Monoclinic La2CeSn3Bi6 from first principles

La2CeSn3Bi6 was derived from LaSnBi2 (P4/mmm) by replacing 33.3% of the La by Ce in an ordered pattern.

VASP relaxed the cell in PBEsol, with PBE PAW potentials (Sn_d, La, Ce, Bi_d), a 500 eV cutoff, Gaussian smearing of 0.1 eV. That geometry also served for the hybrid HSE06 (our DFT code) and rMS-RPBEl (VASP). A copy was also relaxed with the machine-learned potential PET-OMat-S.

Computing times, on virtual CPUs of a shared AMD EPYC server
Method | k-points | One run
PBEsol (VASP) | 6×6×4 | not given
rMS-RPBEl (VASP) | 6×6×4 | not given
r2SCAN (our DFT code) | 6×6×4 | 2.6 min on 2 CPUs
HSE06 (our DFT code) | 6×6×4 | 11 min on 12 CPUs
PET-OMat-S | n/a | under 1 s on 1 CPU
One run is the wall time to compute the 12-atom cell from scratch, at fixed geometry with those k-points, plus any analysis of its bands, orbitals and charges, which differs between methods.

HSE06 tends to make a metal's bands too wide and its moments too large, so a GGA is often nearer to measurement. rMS-RPBEl is a regularised meta-GGA “made simple”, meant for molecules on metals. The density of states is a broadened average over interpolated bands, and can be 20% or more from the value at the Fermi level itself.

The crystal is monoclinic (C2/m). Its primitive cell in POSCAR format:
La2CeSn3Bi6
1.0
4.9132 -0.0101 4.726
-0.0101 4.9132 4.726
-4.8894 -4.8894 4.7116
Sn Ce La Bi
3 1 2 6
Direct
0.1653 0.1653 0.6697
0.5 0.5 0
0.8347 0.8347 0.3303
0 0 0
0.332 0.332 0.3419
0.668 0.668 0.6581
0 0.5 0
0.3294 0.8335 0.3288
0.6706 0.1665 0.6712
0.5 0 0
0.8335 0.3294 0.3288
0.1665 0.6706 0.6712

At 0 K, PBEsol in our DFT code finds no imaginary vibration at the zone centre.

Property | Method and value
Formation energy (eV/atom) | PBEsol gives −0.571, PET-OMat-S gives −0.518
Volume per atom (Å³) | PBEsol gives 28.44, PET-OMat-S gives 29.96
Bulk modulus (GPa) | PET-OMat-S gives 53
Density of states within 0.4 eV of E_F (states/eV per atom) | PBEsol gives 1.05, HSE06 gives 0.58, rMS-RPBEl gives 0.89
Shear modulus (GPa) | PET-OMat-S gives 18
Debye temperature from elasticity (K) | PET-OMat-S gives 150

It has no band gap in PBEsol. It has none in HSE06 either.